Crystal record: VIr2NbO8 (Imm2)

This crystal was derived from RuIr2NbO8 (Imm2; itself made from IrO2 by substitution) by replacing Ru by V.

PBEsol: plane-wave DFT (VASP), gave the structure
MACE-MPA-0: machine-learned potential, relaxed for itself
LAK: meta-GGA DFT (VASP), at the PBEsol geometry

Computing times, on virtual CPUs of a shared server
Method | k-points | One run
PBEsol (VASP) | 7×7×7 | 2.2 min on 2 CPUs
LAK (VASP) | 7×7×7 | 94 s on 8 CPUs
MACE-MPA-0 | n/a | under 1 s on 1 CPU
One run is the wall time to compute the 12-atom cell from scratch, at fixed geometry with those k-points, plus any analysis of its bands, orbitals and charges, which differs between methods.

Spin-orbit coupling is left out of the properties listed below, though the crystal holds Ir.

Orthorhombic, Imm2 (No. 44), with a = 6.608 Å, b = 6.737 Å, c = 5.788 Å
O 4d (0, 0.300, 0.006), 4c (0.187, 0, 0.765), 4d (0, 0.290, 0.486), 4c (0.206, 0, 0.231)
Nb 2b (0, 1/2, 0.262)
V 2a (0, 0, 0.023)
Ir 2b (1/2, 0, 0.242), 2a (0, 0, 0.494)

At 0 K, MACE-MPA-0 finds no imaginary vibration at the zone centre.

Band gap (eV): PBEsol gives 0.17, LAK gives 0.30
Formation energy (eV/atom): PBEsol gives −1.772
Volume per atom (Å³): PBEsol gives 10.74, MACE-MPA-0 gives 11.28
Bulk modulus (GPa): MACE-MPA-0 gives 225